Relaxed structures: Ti2CuAl

One point defect at a time was put into Ti2CuAl: Cu vacancy; Ti-on-Cu antisite. The perfect cell has 32 atoms. Its lattice was held, and the atoms relaxed.

Ti2CuAl (Pmmm), relaxed in r2SCAN (VASP):
{"group": "Pmmm", "cell": {"a": 2.87, "b": 3.942, "c": 10.609}, "sites": [["Al", "2q", 0, 0, 0.3674], ["Cu", "2q", 0, 0, 0.121], ["Ti", "1f", 0.5, 0.5, 0], ["Ti", "1h", 0.5, 0.5, 0.5], ["Ti", "2t", 0.5, 0.5, 0.2367]]}

Ti2CuAl (Pmmm), relaxed in PBEsol (Quantum ESPRESSO):
{"group": "Pmmm", "cell": {"a": 2.843, "b": 3.915, "c": 10.528}, "sites": [["Al", "2r", 0, 0.5, 0.3672], ["Cu", "2r", 0, 0.5, 0.1207], ["Ti", "1b", 0.5, 0, 0], ["Ti", "1d", 0.5, 0, 0.5], ["Ti", "2s", 0.5, 0, 0.2366]]}

A neutral Cu vacancy in Ti2CuAl (Pmmm), 32-atom cell, relaxed in r2SCAN (VASP):
{"group": "Fmm2", "cell": {"a": 7.884, "b": 11.481, "c": 21.217}, "sites": [["Al", "4a", 0, 0, 0.1832], ["Al", "4a", 0, 0, 0.3141], ["Al", "4a", 0, 0, 0.6855], ["Al", "4a", 0, 0, 0.8173], ["Al", "8c", 0, 0.2477, 0.8167], ["Al", "8c", 0, 0.2492, 0.1835], ["Cu", "4a", 0, 0, 0.0597], ["Cu", "4a", 0, 0, 0.5633], ["Cu", "4a", 0, 0, 0.94], ["Cu", "8c", 0, 0.2352, 0.9395], ["Cu", "8c", 0, 0.2449, 0.0597], ["Ti", "16e", 0.2433, 0.1258, 0.4997], ["Ti", "16e", 0.2451, 0.1253, 0.3816], ["Ti", "16e", 0.2479, 0.1247, 0.6179], ["Ti", "16e", 0.2495, 0.1251, 0.2503]]}

A neutral Cu vacancy in Ti2CuAl (Pmmm), 32-atom cell, relaxed in PBEsol (Quantum ESPRESSO):
{"group": "Fmm2", "cell": {"a": 7.83, "b": 11.371, "c": 21.057}, "sites": [["Al", "4a", 0, 0, 0.183], ["Al", "4a", 0, 0, 0.3143], ["Al", "4a", 0, 0, 0.6855], ["Al", "4a", 0, 0, 0.8178], ["Al", "8c", 0, 0.247, 0.817], ["Al", "8c", 0, 0.2492, 0.1834], ["Cu", "4a", 0, 0, 0.0594], ["Cu", "4a", 0, 0, 0.5631], ["Cu", "4a", 0, 0, 0.9399], ["Cu", "8c", 0, 0.2341, 0.9395], ["Cu", "8c", 0, 0.2437, 0.0595], ["Ti", "16e", 0.2415, 0.1257, 0.4995], ["Ti", "16e", 0.2433, 0.1252, 0.3818], ["Ti", "16e", 0.2476, 0.1247, 0.6179], ["Ti", "16e", 0.2493, 0.1252, 0.2505]]}

A neutral Ti-on-Cu antisite in Ti2CuAl (Pmmm), 32-atom cell, relaxed in r2SCAN (VASP):
{"group": "Fmm2", "cell": {"a": 7.884, "b": 11.481, "c": 21.217}, "sites": [["Al", "4a", 0, 0, 0.1847], ["Al", "4a", 0, 0, 0.315], ["Al", "4a", 0, 0, 0.6839], ["Al", "4a", 0, 0, 0.8141], ["Al", "8c", 0, 0.2479, 0.3156], ["Al", "8c", 0, 0.2494, 0.6832], ["Cu", "4a", 0, 0, 0.0622], ["Cu", "4a", 0, 0, 0.5648], ["Cu", "4a", 0, 0, 0.9383], ["Cu", "8c", 0, 0.2377, 0.5596], ["Cu", "8c", 0, 0.2449, 0.4382], ["Ti", "4a", 0, 0, 0.447], ["Ti", "16e", 0.232, 0.1276, 0.0009], ["Ti", "16e", 0.2483, 0.1249, 0.1201], ["Ti", "16e", 0.2486, 0.1242, 0.8795], ["Ti", "16e", 0.2486, 0.1256, 0.7487]]}

A neutral Ti-on-Cu antisite in Ti2CuAl (Pmmm), 32-atom cell, relaxed in PBEsol (Quantum ESPRESSO):
{"group": "Fmm2", "cell": {"a": 7.83, "b": 11.371, "c": 21.057}, "sites": [["Al", "4a", 0, 0, 0.1844], ["Al", "4a", 0, 0, 0.3149], ["Al", "4a", 0, 0, 0.6839], ["Al", "4a", 0, 0, 0.8147], ["Al", "8c", 0, 0.2485, 0.3158], ["Al", "8c", 0, 0.2497, 0.683], ["Cu", "4a", 0, 0, 0.0617], ["Cu", "4a", 0, 0, 0.5644], ["Cu", "4a", 0, 0, 0.9386], ["Cu", "8c", 0, 0.2395, 0.5595], ["Cu", "8c", 0, 0.2462, 0.4385], ["Ti", "4a", 0, 0, 0.4464], ["Ti", "16e", 0.2342, 0.1274, 0.0009], ["Ti", "16e", 0.2485, 0.1256, 0.7489], ["Ti", "16e", 0.2486, 0.1248, 0.1199], ["Ti", "16e", 0.2494, 0.1243, 0.8798]]}
